Relaxed structures: Sr2FeMoO6

In Sr2FeMoO6, every Sr atom was replaced by Ca, Ba or Pb. Each began in the structure of Sr2FeMoO6, and the atoms and the lattice relaxed within its symmetry.

Sr2FeMoO6 (I4/m), spin-polarized, relaxed in r2SCAN (VASP):
{"group": "I4/m", "cell": {"a": 5.566, "c": 7.939}, "sites": [["Fe", "2a", 0, 0, 0], ["Mo", "2b", 0, 0, 0.5], ["O", "4e", 0, 0, 0.2554], ["O", "8h", 0.2162, 0.2732, 0.5], ["Sr", "4d", 0, 0.5, 0.25]]}

Sr2FeMoO6 (I4/m), spin-polarized, relaxed in PBEsol (VASP):
{"group": "I4/m", "cell": {"a": 5.53, "c": 7.923}, "sites": [["Fe", "2a", 0, 0, 0], ["Mo", "2b", 0, 0, 0.5], ["O", "4e", 0, 0, 0.256], ["O", "8h", 0.2093, 0.2793, 0.5], ["Sr", "4d", 0, 0.5, 0.25]]}

Ba2FeMoO6 (Fm-3m), spin-polarized, relaxed in r2SCAN (VASP):
{"group": "Fm-3m", "cell": {"a": 8.068}, "sites": [["Ba", "8c", 0.25, 0.25, 0.25], ["Fe", "4a", 0, 0, 0], ["Mo", "4b", 0, 0, 0.5], ["O", "24e", 0, 0, 0.2577]]}

Ba2FeMoO6 (Fm-3m), spin-polarized, relaxed in PBEsol (VASP):
{"group": "Fm-3m", "cell": {"a": 8.016}, "sites": [["Ba", "8c", 0.25, 0.25, 0.25], ["Fe", "4a", 0, 0, 0], ["Mo", "4b", 0, 0, 0.5], ["O", "24e", 0, 0, 0.2577]]}

Pb2FeMoO6 (I4/m), spin-polarized, unstable to distortion according to a learned potential, relaxed in PBEsol (VASP):
{"group": "I4/m", "cell": {"a": 5.56, "c": 7.996}, "sites": [["Fe", "2a", 0, 0, 0], ["Mo", "2b", 0, 0, 0.5], ["O", "4e", 0, 0, 0.2569], ["O", "8h", 0.2064, 0.2809, 0.5], ["Pb", "4d", 0, 0.5, 0.25]]}

Ca2FeMoO6 (I4/m), held on the lattice of Sr2FeMoO6, spin-polarized, relaxed in r2SCAN (VASP):
{"group": "I4/m", "cell": {"a": 5.565, "c": 7.94}, "sites": [["Ca", "4d", 0, 0.5, 0.25], ["Fe", "2a", 0, 0, 0], ["Mo", "2b", 0, 0, 0.5], ["O", "4e", 0, 0, 0.2548], ["O", "8h", 0.1841, 0.3007, 0.5]]}

Ca2FeMoO6 (I4/m), held on the lattice of Sr2FeMoO6, spin-polarized, relaxed in PBEsol (VASP):
{"group": "I4/m", "cell": {"a": 5.53, "c": 7.923}, "sites": [["Ca", "4d", 0, 0.5, 0.25], ["Fe", "2a", 0, 0, 0], ["Mo", "2b", 0, 0, 0.5], ["O", "4e", 0, 0, 0.2555], ["O", "8h", 0.181, 0.303, 0.5]]}
